Relaxed structures: Ga2Al2As3Sb

In Ga2Al2As3Sb, one Sb atom in 4 was replaced by Ge, Se or Te. All runs used one cell of 32 atoms, in which the atoms and the lattice relaxed.

Ge substituting for Sb in Ga2Al2As3Sb (Pmm2), 1 in 4, relaxed in PBEsol (VASP):
{"group": "Fmm2", "cell": {"a": 16.218, "b": 16.336, "c": 11.55}, "sites": [["Al", "8d", 0.116, 0, 0.4911], ["Al", "8d", 0.1258, 0, 0.983], ["Al", "16e", 0.1244, 0.2497, 0.0042], ["As", "8b", 0.25, 0.25, 0.1258], ["As", "8c", 0, 0.2482, 0.6264], ["As", "16e", 0.1236, 0.1291, 0.8738], ["As", "16e", 0.1246, 0.1283, 0.3771], ["Ga", "8c", 0, 0.123, 0.7452], ["Ga", "8c", 0, 0.133, 0.2548], ["Ga", "16e", 0.25, 0.1311, 0.7552], ["Ge", "4a", 0, 0, 0.6278], ["Sb", "4a", 0, 0, 0.1272], ["Sb", "8d", 0.2477, 0, 0.6257]]}

Se substituting for Sb in Ga2Al2As3Sb (Pmm2), 1 in 4, relaxed in PBEsol (VASP):
{"group": "Fmm2", "cell": {"a": 16.299, "b": 16.374, "c": 11.583}, "sites": [["Al", "8c", 0, 0.1193, 0.0111], ["Al", "8c", 0, 0.1267, 0.5139], ["Al", "16e", 0.2497, 0.1253, 0.4963], ["As", "8b", 0.25, 0.25, 0.3747], ["As", "8d", 0.2492, 0, 0.8776], ["As", "16e", 0.1282, 0.1257, 0.6262], ["As", "16e", 0.1286, 0.1232, 0.1234], ["Ga", "8d", 0.1323, 0, 0.7451], ["Ga", "8d", 0.1326, 0, 0.2457], ["Ga", "16e", 0.131, 0.2487, 0.2446], ["Sb", "4a", 0, 0, 0.375], ["Sb", "8c", 0, 0.2468, 0.8746], ["Se", "4a", 0, 0, 0.8773]]}

Te substituting for Sb in Ga2Al2As3Sb (Pmm2), 1 in 4, relaxed in PBEsol (VASP):
{"group": "Fmm2", "cell": {"a": 16.318, "b": 16.532, "c": 11.605}, "sites": [["Al", "8c", 0, 0.1256, 0.0137], ["Al", "8c", 0, 0.1271, 0.5178], ["Al", "16e", 0.2499, 0.1255, 0.4951], ["As", "8b", 0.25, 0.25, 0.3755], ["As", "8d", 0.2498, 0, 0.8776], ["As", "16e", 0.129, 0.1263, 0.125], ["As", "16e", 0.1298, 0.1241, 0.6256], ["Ga", "8d", 0.1317, 0, 0.7456], ["Ga", "8d", 0.1374, 0, 0.2388], ["Ga", "16e", 0.1317, 0.2493, 0.7448], ["Sb", "4a", 0, 0, 0.8758], ["Sb", "8c", 0, 0.2492, 0.3745], ["Te", "4a", 0, 0, 0.3754]]}
